Relaxed structures: RbCoO6I

One point defect at a time was put into RbCoO6I: O interstitial; H interstitial. The perfect cell has 27 atoms. Its lattice was held, and the atoms relaxed.

A neutral O interstitial in RbCoO6I (P312), 27-atom cell, spin-polarized, relaxed in r2SCAN:
28
Lattice="4.973 0 6.4414 -2.4865 4.3067 6.4414 -2.4865 -4.3067 6.4414" pbc="T T T"
O -0.998 -1.696 4.332
O -0.997 1.554 4.274
O 1.841 -0.008 4.35
Rb -0.018 0.014 6.504
O 2.931 0.526 8.033
O 3.296 -0.744 8.279
O 0.919 -1.683 8.597
O 0.858 1.783 8.649
O -1.621 -2.662 8.673
O -1.822 -0.039 8.723
O -1.591 2.66 8.683
Co 2.507 -1.593 9.635
I -0.039 -2.848 9.698
Co -2.549 -1.452 9.749
I 2.368 1.575 9.733
Co -0.14 2.934 9.741
I -2.484 1.353 9.778
O 1.868 -0.017 10.513
O 1.49 -2.684 10.779
O -0.984 -1.667 10.795
O -0.963 1.653 10.831
O 1.448 2.723 10.846
O -2.966 -0.107 10.899
Rb 0.008 -0.016 12.888
Rb -4.744 0.104 12.864
O -1.99 0.004 15.084
O 0.91 -1.432 15.201
O 0.881 1.305 15.243

A neutral O interstitial in RbCoO6I (P312), 27-atom cell, spin-polarized, relaxed in PBEsol:
28
Lattice="4.9873 0 6.3894 -2.4937 4.3192 6.3894 -2.4937 -4.3192 6.3894" pbc="T T T"
O -0.977 1.579 4.242
O -1.024 -1.692 4.315
O 1.839 -0.008 4.337
Rb -0.027 0.012 6.451
O 2.892 0.492 7.921
O 3.322 -0.747 8.211
O 0.944 -1.699 8.512
O -1.632 -2.669 8.579
O -1.824 -0.047 8.643
O 0.836 1.778 8.569
O -1.585 2.678 8.611
I -0.047 -2.86 9.625
Co 2.509 -1.604 9.565
I 2.382 1.582 9.636
Co -2.544 -1.455 9.665
I -2.486 1.362 9.709
Co -0.124 2.939 9.674
O 1.892 -0.031 10.441
O 1.505 -2.674 10.714
O -0.994 -1.652 10.715
O -2.993 -0.11 10.818
O -0.955 1.681 10.775
O 1.447 2.733 10.768
Rb 0.008 -0.013 12.78
Rb -4.765 0.091 12.764
O 0.938 -1.43 15.046
O -1.985 -0.019 14.965
O 0.861 1.323 15.116

A neutral H interstitial in RbCoO6I (P312), 27-atom cell, spin-polarized, relaxed in r2SCAN:
28
Lattice="4.973 0 6.4414 -2.4865 4.3067 6.4414 -2.4865 -4.3067 6.4414" pbc="T T T"
O -1.017 1.571 4.277
O -1.065 -1.626 4.362
O 1.863 -0.066 4.362
Rb 0.03 0.025 6.343
O 0.85 -1.684 8.613
O 2.997 -0.076 8.565
O 0.826 1.539 8.639
O -1.64 -2.796 8.657
O -1.766 -0.073 8.667
O -1.609 2.644 8.702
H -0.817 -0.03 8.913
I 2.443 1.373 9.617
I -0.105 -2.937 9.714
Co -2.554 -1.505 9.69
Co 2.364 -1.502 9.662
Co -0.017 2.833 9.723
I -2.579 1.475 9.799
O 1.505 -2.732 10.715
O 1.83 -0.084 10.7
O -3.194 -0.031 10.703
O -0.996 -1.662 10.759
O -1.007 1.594 10.811
O 1.443 2.579 10.751
Rb -0.045 -0.047 12.912
Rb 2.433 4.225 12.91
O 0.867 -1.643 15.043
O -1.964 -0.113 15.09
O 0.924 1.622 15.061

A neutral H interstitial in RbCoO6I (P312), 27-atom cell, spin-polarized, relaxed in PBEsol:
28
Lattice="4.9873 0 6.3894 -2.4937 4.3192 6.3894 -2.4937 -4.3192 6.3894" pbc="T T T"
O -1.07 -1.623 4.332
O 1.848 -0.093 4.302
O -0.997 1.615 4.269
Rb 0.048 0.011 6.291
O 3.024 -0.087 8.521
O 0.813 1.557 8.538
O -1.662 -2.759 8.58
O 0.858 -1.648 8.552
O -1.765 -0.115 8.586
O -1.606 2.652 8.576
H -0.81 -0.087 8.878
I -0.066 -2.942 9.631
Co -2.565 -1.534 9.621
Co 2.399 -1.484 9.602
I 2.415 1.384 9.564
Co -0.056 2.839 9.614
I -2.59 1.474 9.695
O -3.167 -0.063 10.637
O 1.807 -0.071 10.649
O 1.52 -2.724 10.665
O -1.024 -1.685 10.693
O -0.995 1.601 10.706
O 1.448 2.632 10.655
Rb -0.064 -0.055 12.806
Rb 2.426 4.253 12.8
O 0.912 -1.662 14.918
O -1.971 -0.096 14.931
O 0.889 1.59 14.939
